Computed properties of CuSbS2 (Amm2)

The starting structure is that of SnSe (Cmcm), with Se replaced by S and Sn replaced by equal parts of Cu and Sb in one ordered arrangement.

PBEsol: plane-wave DFT (GPAW), gave the structure
PET-OMAD-S: machine-learned potential, relaxed for itself

Computing times, on virtual CPUs of a shared server
Method | k-points | One run
PBEsol (GPAW) | 10×11×11 | 2.8 min on 4 CPUs
PET-OMAD-S | n/a | under 1 s on 1 CPU
One run is the wall time to compute the 4-atom cell from scratch, at fixed geometry with those k-points, plus any analysis of its bands, orbitals and charges, which differs between methods.

A machine-learned potential finds that this structure, once disturbed, distorts and gains at least 92 meV per atom. The formation energy's elemental references include the S8 molecule.

The crystal is orthorhombic (Amm2). Its primitive cell in JSON:
{"lattice_angstrom": [[3.5018, 0.0, 0.0], [0.0, 1.7712, 5.9543], [0.0, -1.7712, 5.9543]], "species": ["S", "S", "Cu", "Sb"], "fractional": [[0.0, 0.6722, 0.6722], [0.5, 0.394, 0.394], [0.0, 0.8642, 0.8642], [0.5, 0.0696, 0.0696]]}

Cu has 5 S at 2.29 to 2.52 and 2 Sb at 3.01 Å.

Property | Method and value
Formation energy (eV/atom) | PBEsol gives −0.110, PET-OMAD-S gives −0.104
Volume per atom (Å³) | PBEsol gives 18.46, PET-OMAD-S gives 18.44

It has no band gap in PBEsol.

A sample of this composition has been made, with a cell that fits Pnma (Esperto et al., 2022).

At 0 K, PET-OMAD-S finds it unstable, with imaginary vibration at the zone centre (down to 79i cm⁻¹).